Relaxed structures: Sr2CaAg2

In Sr2CaAg2, one Sr atom in 12 was replaced by Y, La or Eu. All runs used one cell of 30 atoms, in which the atoms and the lattice relaxed.

Sr2CaAg2 (P4/mbm), relaxed in PBEsol:
{"group": "P4/mbm", "cell": {"a": 8.255, "c": 4.585}, "sites": [["Ag", "4h", 0.1233, 0.3767, 0.5], ["Ca", "2b", 0, 0, 0.5], ["Sr", "4g", 0.1687, 0.6687, 0]]}

Sr2CaAg2 (P4/mbm), relaxed in HSE06:
{"group": "P4/mbm", "cell": {"a": 8.559, "c": 4.651}, "sites": [["Ag", "4h", 0.1232, 0.3768, 0.5], ["Ca", "2b", 0, 0, 0.5], ["Sr", "4g", 0.1688, 0.6688, 0]]}

Sr2CaAg2 (P4/mbm), relaxed in HISS:
{"group": "P4/mbm", "cell": {"a": 8.652, "c": 4.613}, "sites": [["Ag", "4h", 0.1225, 0.3775, 0.5], ["Ca", "2b", 0, 0, 0.5], ["Sr", "4g", 0.1687, 0.6687, 0]]}

Y substituting for Sr in Sr2CaAg2 (P4/mbm), 1 in 12, relaxed in PBEsol:
{"group": "Amm2", "cell": {"a": 13.463, "b": 11.74, "c": 11.672}, "sites": [["Ag", "2b", 0.5, 0, 0.1238], ["Ag", "2b", 0.5, 0, 0.8772], ["Ag", "4c", 0.1566, 0, 0.8673], ["Ag", "4c", 0.1652, 0, 0.1201], ["Ag", "4e", 0.5, 0.1233, 0.4995], ["Ag", "8f", 0.158, 0.1209, 0.5076], ["Ca", "4e", 0.5, 0.2492, 0.25], ["Ca", "8f", 0.1607, 0.2471, 0.7491], ["Sr", "2a", 0, 0, 0.3327], ["Sr", "4c", 0.329, 0, 0.3322], ["Sr", "4c", 0.3315, 0, 0.669], ["Sr", "4d", 0, 0.1681, 0.9995], ["Sr", "8f", 0.3308, 0.1686, 0.9994], ["Y", "2a", 0, 0, 0.6667]]}

Y substituting for Sr in Sr2CaAg2 (P4/mbm), 1 in 12, relaxed in r2SCAN:
{"group": "Amm2", "cell": {"a": 13.666, "b": 11.931, "c": 11.87}, "sites": [["Ag", "2b", 0.5, 0, 0.1229], ["Ag", "2b", 0.5, 0, 0.8776], ["Ag", "4c", 0.1566, 0, 0.8679], ["Ag", "4c", 0.165, 0, 0.1198], ["Ag", "4e", 0.5, 0.1225, 0.4995], ["Ag", "8f", 0.1577, 0.1201, 0.5079], ["Ca", "4e", 0.5, 0.249, 0.25], ["Ca", "8f", 0.1607, 0.2464, 0.7487], ["Sr", "2a", 0, 0, 0.3328], ["Sr", "4c", 0.3288, 0, 0.3314], ["Sr", "4c", 0.3313, 0, 0.6693], ["Sr", "4d", 0, 0.1688, 0.9994], ["Sr", "8f", 0.3309, 0.1691, 0.9993], ["Y", "2a", 0, 0, 0.6682]]}

Y substituting for Sr in Sr2CaAg2 (P4/mbm), 1 in 12, relaxed in HSE06:
{"group": "Amm2", "cell": {"a": 13.72, "b": 12.122, "c": 12.07}, "sites": [["Ag", "2b", 0.5, 0, 0.1234], ["Ag", "2b", 0.5, 0, 0.877], ["Ag", "4c", 0.1559, 0, 0.8667], ["Ag", "4c", 0.1649, 0, 0.1209], ["Ag", "4e", 0.5, 0.1231, 0.4995], ["Ag", "8f", 0.1571, 0.1201, 0.5083], ["Ca", "4e", 0.5, 0.2491, 0.2499], ["Ca", "8f", 0.1602, 0.2462, 0.7486], ["Sr", "2a", 0, 0, 0.3335], ["Sr", "4c", 0.3286, 0, 0.332], ["Sr", "4c", 0.3309, 0, 0.669], ["Sr", "4d", 0, 0.1682, 0.9994], ["Sr", "8f", 0.3305, 0.1688, 0.9991], ["Y", "2a", 0, 0, 0.6673]]}

Y substituting for Sr in Sr2CaAg2 (P4/mbm), 1 in 12, relaxed in HISS:
{"group": "Amm2", "cell": {"a": 13.638, "b": 12.231, "c": 12.192}, "sites": [["Ag", "2b", 0.5, 0, 0.1227], ["Ag", "2b", 0.5, 0, 0.8774], ["Ag", "4c", 0.1559, 0, 0.8674], ["Ag", "4c", 0.1649, 0, 0.1205], ["Ag", "4e", 0.5, 0.1224, 0.4995], ["Ag", "8f", 0.1568, 0.1195, 0.5085], ["Ca", "4e", 0.5, 0.249, 0.2497], ["Ca", "8f", 0.1604, 0.2461, 0.7484], ["Sr", "2a", 0, 0, 0.3338], ["Sr", "4c", 0.3285, 0, 0.3323], ["Sr", "4c", 0.3308, 0, 0.6688], ["Sr", "4d", 0, 0.1682, 0.9993], ["Sr", "8f", 0.3307, 0.1687, 0.9989], ["Y", "2a", 0, 0, 0.6677]]}

La substituting for Sr in Sr2CaAg2 (P4/mbm), 1 in 12, relaxed in PBEsol:
{"group": "Amm2", "cell": {"a": 13.555, "b": 11.751, "c": 11.693}, "sites": [["Ag", "2b", 0.5, 0, 0.1235], ["Ag", "2b", 0.5, 0, 0.8776], ["Ag", "4c", 0.1613, 0, 0.8722], ["Ag", "4c", 0.1662, 0, 0.121], ["Ag", "4e", 0.5, 0.1232, 0.4997], ["Ag", "8f", 0.1629, 0.1222, 0.504], ["Ca", "4e", 0.5, 0.2493, 0.2504], ["Ca", "8f", 0.1636, 0.2486, 0.7496], ["La", "2a", 0, 0, 0.6664], ["Sr", "2a", 0, 0, 0.3308], ["Sr", "4c", 0.3314, 0, 0.3315], ["Sr", "4c", 0.3328, 0, 0.6691], ["Sr", "4d", 0, 0.1685, 0.9996], ["Sr", "8f", 0.3322, 0.1685, 0]]}

La substituting for Sr in Sr2CaAg2 (P4/mbm), 1 in 12, relaxed in r2SCAN:
{"group": "Amm2", "cell": {"a": 13.743, "b": 11.962, "c": 11.9}, "sites": [["Ag", "2b", 0.5, 0, 0.1228], ["Ag", "2b", 0.5, 0, 0.8782], ["Ag", "4c", 0.1613, 0, 0.8729], ["Ag", "4c", 0.1662, 0, 0.1205], ["Ag", "4e", 0.5, 0.1225, 0.4998], ["Ag", "8f", 0.1629, 0.1215, 0.5039], ["Ca", "4e", 0.5, 0.2491, 0.2507], ["Ca", "8f", 0.1637, 0.2483, 0.7494], ["La", "2a", 0, 0, 0.6673], ["Sr", "2a", 0, 0, 0.3302], ["Sr", "4c", 0.3313, 0, 0.331], ["Sr", "4c", 0.333, 0, 0.6697], ["Sr", "4d", 0, 0.169, 0.9995], ["Sr", "8f", 0.3323, 0.1691, 0]]}

La substituting for Sr in Sr2CaAg2 (P4/mbm), 1 in 12, relaxed in HSE06:
{"group": "Amm2", "cell": {"a": 13.814, "b": 12.148, "c": 12.091}, "sites": [["Ag", "2b", 0.5, 0, 0.1232], ["Ag", "2b", 0.5, 0, 0.8775], ["Ag", "4c", 0.1607, 0, 0.872], ["Ag", "4c", 0.1661, 0, 0.1215], ["Ag", "4e", 0.5, 0.123, 0.4998], ["Ag", "8f", 0.1623, 0.1215, 0.5042], ["Ca", "4e", 0.5, 0.2491, 0.2506], ["Ca", "8f", 0.1631, 0.2479, 0.7492], ["La", "2a", 0, 0, 0.6669], ["Sr", "2a", 0, 0, 0.3312], ["Sr", "4c", 0.3311, 0, 0.3314], ["Sr", "4c", 0.3325, 0, 0.6694], ["Sr", "4d", 0, 0.1685, 0.9994], ["Sr", "8f", 0.3321, 0.1688, 0.9998]]}

La substituting for Sr in Sr2CaAg2 (P4/mbm), 1 in 12, relaxed in HISS:
{"group": "Amm2", "cell": {"a": 13.72, "b": 12.269, "c": 12.215}, "sites": [["Ag", "2b", 0.5, 0, 0.1225], ["Ag", "2b", 0.5, 0, 0.8778], ["Ag", "4c", 0.1609, 0, 0.8728], ["Ag", "4c", 0.1663, 0, 0.121], ["Ag", "4e", 0.5, 0.1222, 0.4998], ["Ag", "8f", 0.1624, 0.1209, 0.5042], ["Ca", "4e", 0.5, 0.2491, 0.2504], ["Ca", "8f", 0.1633, 0.2479, 0.7492], ["La", "2a", 0, 0, 0.6674], ["Sr", "2a", 0, 0, 0.3316], ["Sr", "4c", 0.3312, 0, 0.3316], ["Sr", "4c", 0.3324, 0, 0.6692], ["Sr", "4d", 0, 0.1685, 0.9994], ["Sr", "8f", 0.3323, 0.1687, 0.9997]]}

Eu substituting for Sr in Sr2CaAg2 (P4/mbm), 1 in 12, spin-polarized, relaxed in PBEsol:
{"group": "Amm2", "cell": {"a": 13.659, "b": 11.683, "c": 11.665}, "sites": [["Ag", "2b", 0.5, 0, 0.1235], ["Ag", "2b", 0.5, 0, 0.877], ["Ag", "4c", 0.1634, 0, 0.8735], ["Ag", "4c", 0.166, 0, 0.1224], ["Ag", "4e", 0.5, 0.1234, 0.4997], ["Ag", "8f", 0.1638, 0.1225, 0.5027], ["Ca", "4e", 0.5, 0.2496, 0.25], ["Ca", "8f", 0.164, 0.2487, 0.7496], ["Eu", "2a", 0, 0, 0.6675], ["Sr", "2a", 0, 0, 0.3322], ["Sr", "4c", 0.3317, 0, 0.3314], ["Sr", "4c", 0.3328, 0, 0.6688], ["Sr", "4d", 0, 0.1685, 0.9997], ["Sr", "8f", 0.3322, 0.1688, 0.9998]]}

Eu substituting for Sr in Sr2CaAg2 (P4/mbm), 1 in 12, spin-polarized, relaxed in r2SCAN:
{"group": "Amm2", "cell": {"a": 13.822, "b": 11.909, "c": 11.891}, "sites": [["Ag", "2b", 0.5, 0, 0.1228], ["Ag", "2b", 0.5, 0, 0.8776], ["Ag", "4c", 0.164, 0, 0.8752], ["Ag", "4c", 0.166, 0, 0.1219], ["Ag", "4e", 0.5, 0.1225, 0.4997], ["Ag", "8f", 0.1643, 0.1218, 0.5022], ["Ca", "4e", 0.5, 0.2496, 0.2501], ["Ca", "8f", 0.1642, 0.2483, 0.7495], ["Eu", "2a", 0, 0, 0.6684], ["Sr", "2a", 0, 0, 0.3317], ["Sr", "4c", 0.3316, 0, 0.3308], ["Sr", "4c", 0.3329, 0, 0.6693], ["Sr", "4d", 0, 0.169, 0.9998], ["Sr", "8f", 0.3324, 0.1693, 0.9999]]}

Eu substituting for Sr in Sr2CaAg2 (P4/mbm), 1 in 12, spin-polarized, relaxed in HSE06:
{"group": "Amm2", "cell": {"a": 13.941, "b": 12.094, "c": 12.087}, "sites": [["Ag", "2b", 0.5, 0, 0.1233], ["Ag", "2b", 0.5, 0, 0.877], ["Ag", "4c", 0.1654, 0, 0.8758], ["Ag", "4c", 0.1663, 0, 0.1229], ["Ag", "4e", 0.5, 0.1231, 0.4998], ["Ag", "8f", 0.1656, 0.1226, 0.501], ["Ca", "4e", 0.5, 0.2498, 0.2501], ["Ca", "8f", 0.1654, 0.2491, 0.7497], ["Eu", "2a", 0, 0, 0.6683], ["Sr", "2a", 0, 0, 0.3317], ["Sr", "4c", 0.3326, 0, 0.3311], ["Sr", "4c", 0.3331, 0, 0.6688], ["Sr", "4d", 0, 0.1688, 0.9999], ["Sr", "8f", 0.3328, 0.1689, 0]]}

Eu substituting for Sr in Sr2CaAg2 (P4/mbm), 1 in 12, spin-polarized, relaxed in HISS:
{"group": "Amm2", "cell": {"a": 13.814, "b": 12.235, "c": 12.232}, "sites": [["Ag", "2b", 0.5, 0, 0.1225], ["Ag", "2b", 0.5, 0, 0.8777], ["Ag", "4c", 0.1656, 0, 0.8767], ["Ag", "4c", 0.1663, 0, 0.1223], ["Ag", "4e", 0.5, 0.1224, 0.4998], ["Ag", "8f", 0.1657, 0.122, 0.5009], ["Ca", "4e", 0.5, 0.2498, 0.25], ["Ca", "8f", 0.1655, 0.2491, 0.7497], ["Eu", "2a", 0, 0, 0.6684], ["Sr", "2a", 0, 0, 0.3317], ["Sr", "4c", 0.3326, 0, 0.3312], ["Sr", "4c", 0.3333, 0, 0.6688], ["Sr", "4d", 0, 0.1687, 0.9999], ["Sr", "8f", 0.3329, 0.1689, 0]]}
